TiAgAl5 (P4/mmm)

This crystal was derived from TiPtAl5 (P4/mmm) by replacing Pt by Ag.

The geometry is from r2SCAN (our DFT code, 500 eV cutoff) under symmetry constraints. Values from the hybrid HSE06 (our DFT code) and PBEsol (our DFT code) follow a separate relaxation.

Computing times, on virtual CPUs of a shared Intel Xeon server
Method | k-points | One run
r2SCAN (our DFT code) | 10×10×6 | 64 s on 1 CPU
PBEsol (our DFT code) | 10×10×6 | 45 s on 1 CPU
SCAN (VASP) | 10×10×6 | not given
mBEEF (VASP) | 10×10×6 | not given
HSE06 (our DFT code) | 8×8×5 | 85 s on 4 CPUs
PBEsol+DMFT (w2dynamics) | 10×10×6 | not given
One run is the wall time to compute the 7-atom cell from scratch, at fixed geometry with those k-points, plus any analysis of its bands, orbitals and charges, which differs between methods. DMFT's k-points and times are for primitive cells, which can have fewer atoms, and one run covers its bands and all the iterations of its loop.

The resistivity is only the part that phonons cause in a perfect, ordered crystal, by the Boltzmann equation with harmonic phonons and no thermal expansion. In tests, half of 74 compounds measured 1.1 to 2 times r2SCAN's value, or 1.2 to 2.1 times PBEsol's, in part from their defects. A quarter measured more, carbides often several times as much, and a few about a third less than was computed. The mean over directions is the inverse of the mean conductivity, and is near a polycrystal's value. HSE06 tends to make a metal's bands too wide and its moments too large, so a GGA is often nearer to measurement.

Property | Method and value
Formation energy (eV/atom) | r2SCAN gives −0.133, HSE06 gives −0.121, PBEsol gives −0.136
Volume per atom (Å³) | r2SCAN gives 16.94, HSE06 gives 17.01, PBEsol gives 16.81
Resistivity from phonons at 300 K (mean over directions), in μΩ cm | r2SCAN gives 29.0, PBEsol gives 29.1
Bulk modulus (GPa) | PBEsol gives 98

It has no band gap in r2SCAN, and the states at the Fermi level are mainly Ti d and Al p. It has none in HSE06 either. The force field EAM disagrees on the volume per atom, giving 18.48 Å³. Dynamical mean-field theory (PBEsol+DMFT in w2dynamics; U = 3.7 eV and J = 0.57 eV on Ti d) describes the paramagnet at 600 K. Such results depend on U and J. The paramagnet is a Fermi liquid. It has a mass enhancement of 1.1 and no large unscreened d moment.

At 0 K, r2SCAN finds no imaginary vibration in a supercell of 126 atoms.

The crystal is tetragonal (P4/mmm). Its primitive cell in POSCAR format:
TiAgAl5
1.0
3.9624 0 0
0 3.9624 0
0 0 7.5532
Al Ti Ag
5 1 1
Direct
0.5 0.5 0
0 0.5 0.2659
0 0.5 0.7341
0.5 0 0.2659
0.5 0 0.7341
0 0 0
0 0 0.5